Computed properties of LiGaNCl (R3m)

LiGaNCl was built from CuInNCl (R3m; itself made from MgO by substitution) by replacing Cu by Li, then replacing In by Ga.

PBE+D3(BJ): plane-wave DFT (VASP), gave the structure
HSE06@PBE: hybrid DFT (GPAW), at the PBE+D3(BJ) geometry
r2SCAN: meta-GGA DFT (GPAW), at the PBE+D3(BJ) geometry
LDA: plane-wave DFT (GPAW), at the PBE+D3(BJ) geometry

Computing times, on virtual CPUs of a shared server
Method | k-points | One run
PBE+D3(BJ) (VASP) | 9×9×9 | not given
LDA (GPAW) | 9×9×9 | 4.8 min on 2 CPUs
r2SCAN (GPAW) | 9×9×9 | 18 min on 2 CPUs
HSE06@PBE (GPAW) | 5×5×5 | 4 min on 2 CPUs
One run is the wall time to compute the 4-atom cell from scratch, at fixed geometry with those k-points, plus any analysis of its bands, orbitals and charges, which differs between methods.

A machine-learned potential finds that this structure, once disturbed, distorts and gains at least 63 meV per atom.

Trigonal, R3m (No. 160, hexagonal axes), with a = 3.225 Å, c = 17.552 Å
N 3a (0, 0, 0.7686)
Cl 3a (0, 0, 0.2607)
Li 3a (0, 0, 0.0060)
Ga 3a (0, 0, 0.4647)

Li has 3 Cl at 2.32 Å; Ga has 3 N at 1.93 Å.

At 0 K, PBE+D3(BJ) finds no imaginary vibration at the zone centre.

Property | Method and value
Band gap (eV) | PBE+D3(BJ) gives 2.35, HSE06@PBE gives 3.65, r2SCAN gives 2.94, LDA gives 2.26
Formation energy (eV/atom) | PBE+D3(BJ) gives −0.918
Volume per atom (Å³) | PBE+D3(BJ) gives 13.18
Harmonic-mean electron mass (m_e) | LDA gives 0.239
Highest TO phonon at Γ (cm⁻¹) | PBE+D3(BJ) gives 555

In PBE+D3(BJ) the gap is nearly direct; the valence edge is mainly Cl p and N p; the conduction edge is mainly Ga s and N s. Local-orbital LDA in the program SIESTA disagrees on the formation energy, giving −1.272 eV/atom.